Relaxed structures: TiCrAs

Films of TiCrAs with (10-10) faces were cut to different thicknesses. Each has the bulk's composition, and bare surfaces. The in-plane lattice was held at the bulk's, and all atoms relaxed.

TiCrAs (P-62m), relaxed in PBEsol:
{"group": "P-62m", "cell": {"a": 6.555, "c": 3.291}, "sites": [["As", "1a", 0, 0, 0], ["As", "2d", "1/3", "2/3", 0.5], ["Cr", "3g", 0, 0.7432, 0.5], ["Ti", "3f", 0, 0.4028, 0]]}

The (10-10) surface of TiCrAs (P-62m), 5.7 Å film, spin-polarized, relaxed in PBEsol:
9
Lattice="3.2912 0 0 0 6.5547 0 0 0 17.5725" pbc="T T F"
Ti 0 1.912 6.736
As 1.646 6.501 6.803
Cr 1.646 4.058 7.178
Cr 1.646 1.644 8.786
As 0 3.448 8.786
Ti 0 6.018 8.786
Cr 1.646 4.058 10.395
Ti 0 1.912 10.837
As 1.646 6.501 10.77

The (10-10) surface of TiCrAs (P-62m), 5.7 Å film, spin-polarized, relaxed in r2SCAN (doubtful):
9
Lattice="3.3215 0 0 0 6.5916 0 0 0 17.5725" pbc="T T F"
Ti 0 1.899 6.667
As 1.661 6.549 6.8
Cr 1.661 4.084 7.111
Cr 1.661 1.663 8.786
As 0 3.453 8.786
Ti 0 6.075 8.786
Cr 1.661 4.084 10.462
As 1.661 6.549 10.772
Ti 0 1.899 10.905

The (10-10) surface of TiCrAs (P-62m), 11.4 Å film, spin-polarized, relaxed in PBEsol:
18
Lattice="3.2912 0 0 0 6.5547 0 0 0 23.2491" pbc="T T F"
Ti 0 1.881 6.72
As 1.646 6.47 6.783
Cr 1.646 4.06 7.233
Cr 1.646 1.61 8.718
As 0 3.343 8.803
Ti 0 5.963 8.81
Cr 1.646 4.144 10.256
As 1.646 0.028 10.669
Ti 0 1.998 11.065
Ti 0 5.275 12.184
As 1.646 3.305 12.58
Cr 1.646 0.867 12.994
As 0 0.066 14.446
Ti 0 2.685 14.439
Cr 1.646 4.887 14.531
Cr 1.646 0.783 16.016
As 1.646 3.193 16.467
Ti 0 5.158 16.529

The (10-10) surface of TiCrAs (P-62m), 11.4 Å film, spin-polarized, relaxed in r2SCAN (doubtful):
18
Lattice="3.3215 0 0 0 6.5916 0 0 0 23.2491" pbc="T T F"
Ti 0 1.829 6.582
As 1.661 6.513 6.733
Cr 1.661 4.045 6.917
As 0 3.421 8.641
Cr 1.661 1.656 8.662
Ti 0 6.057 8.77
Cr 1.661 4.129 10.227
As 1.661 0.019 10.645
Ti 0 1.994 11.042
Ti 0 5.289 12.207
As 1.661 3.315 12.604
Cr 1.661 0.833 13.022
Ti 0 2.761 14.479
As 0 0.126 14.608
Cr 1.661 4.952 14.587
Cr 1.661 0.749 16.332
As 1.661 3.217 16.516
Ti 0 5.125 16.667

The (10-10) surface of TiCrAs (P-62m), 17.0 Å film, spin-polarized, relaxed in PBEsol:
27
Lattice="3.2912 0 0 0 6.5547 0 0 0 28.9256" pbc="T T F"
Ti 0 1.861 6.727
As 1.646 6.449 6.783
Cr 1.646 4.044 7.24
Cr 1.646 1.592 8.712
As 0 3.322 8.811
Ti 0 5.941 8.812
Cr 1.646 4.138 10.247
As 1.646 0.018 10.671
Ti 0 1.981 11.087
Ti 0 5.269 12.193
As 1.646 3.308 12.574
Cr 1.646 0.87 12.995
As 0 0.041 14.463
Ti 0 2.676 14.463
Cr 1.646 4.908 14.463
Cr 1.646 0.87 15.93
As 1.646 3.308 16.351
Ti 0 5.269 16.733
Ti 0 1.981 17.839
As 1.646 0.018 18.255
Cr 1.646 4.138 18.679
As 0 3.322 20.115
Ti 0 5.941 20.114
Cr 1.646 1.592 20.214
Cr 1.646 4.044 21.686
As 1.646 6.449 22.142
Ti 0 1.861 22.199

The (10-10) surface of TiCrAs (P-62m), 17.0 Å film, spin-polarized, relaxed in r2SCAN (doubtful):
27
Lattice="3.3215 0 0 0 6.5916 0 0 0 28.9256" pbc="T T F"
Ti 0 1.816 6.448
As 1.661 6.497 6.606
Cr 1.661 4.029 6.787
Cr 1.661 1.641 8.534
As 0 3.406 8.511
Ti 0 6.044 8.639
Cr 1.661 4.111 10.103
As 1.661 0.009 10.516
Ti 0 1.989 10.926
Ti 0 5.282 12.066
As 1.661 3.316 12.503
Cr 1.661 0.851 12.887
As 0 0.057 14.463
Ti 0 2.738 14.463
Cr 1.661 4.915 14.463
Cr 1.661 0.851 16.039
As 1.661 3.316 16.422
Ti 0 5.282 16.86
Ti 0 1.989 18
As 1.661 0.009 18.41
Cr 1.661 4.111 18.822
Ti 0 6.044 20.286
Cr 1.661 1.641 20.392
As 0 3.406 20.415
Cr 1.661 4.029 22.138
As 1.661 6.497 22.32
Ti 0 1.816 22.477

The (10-10) surface of TiCrAs (P-62m), 22.7 Å film, spin-polarized, relaxed in PBEsol:
36
Lattice="3.2912 0 0 0 6.5547 0 0 0 34.6022" pbc="T T F"
Ti 0 1.854 6.726
As 1.646 6.44 6.783
Cr 1.646 4.035 7.243
Cr 1.646 1.581 8.712
As 0 3.311 8.812
Ti 0 5.932 8.811
Cr 1.646 4.128 10.248
As 1.646 0.008 10.671
Ti 0 1.972 11.087
Ti 0 5.261 12.193
As 1.646 3.299 12.575
Cr 1.646 0.86 12.995
As 0 0.03 14.467
Ti 0 2.668 14.467
Cr 1.646 4.899 14.46
Cr 1.646 0.871 15.921
As 1.646 3.306 16.356
Ti 0 5.261 16.75
Ti 0 1.984 17.852
As 1.646 0.028 18.246
Cr 1.646 4.148 18.682
Cr 1.646 1.622 20.142
As 0 3.307 20.135
Ti 0 5.945 20.135
Cr 1.646 4.137 21.607
As 1.646 0.021 22.027
Ti 0 1.983 22.409
Ti 0 5.249 23.515
As 1.646 3.286 23.931
Cr 1.646 0.85 24.354
As 0 0.034 25.79
Ti 0 2.655 25.791
Cr 1.646 4.859 25.89
Cr 1.646 0.758 27.359
As 1.646 3.163 27.819
Ti 0 5.131 27.876

The (10-10) surface of TiCrAs (P-62m), 22.7 Å film, spin-polarized, relaxed in r2SCAN (doubtful):
36
Lattice="3.3215 0 0 0 6.5916 0 0 0 34.6022" pbc="T T F"
Ti 0 1.805 6.326
As 1.661 6.487 6.48
Cr 1.661 4.019 6.654
Cr 1.661 1.633 8.408
As 0 3.399 8.383
Ti 0 6.034 8.512
Cr 1.661 4.1 9.981
As 1.661 6.59 10.387
Ti 0 1.979 10.801
Ti 0 5.273 11.939
As 1.661 3.305 12.382
Cr 1.661 0.837 12.755
As 0 0.06 14.338
Ti 0 2.729 14.336
Cr 1.661 4.918 14.335
Cr 1.661 0.843 15.925
As 1.661 3.316 16.288
Ti 0 5.293 16.745
Ti 0 1.997 17.858
As 1.661 0.02 18.314
Cr 1.661 4.139 18.677
Cr 1.661 1.622 20.268
As 0 3.356 20.264
Ti 0 6.025 20.266
Cr 1.661 4.133 21.847
As 1.661 0.009 22.22
Ti 0 1.977 22.663
Ti 0 5.275 23.802
As 1.661 3.294 24.216
Cr 1.661 0.804 24.621
Ti 0 2.738 26.091
As 0 0.103 26.219
Cr 1.661 4.929 26.194
Cr 1.661 0.724 27.948
As 1.661 3.191 28.122
Ti 0 5.101 28.276
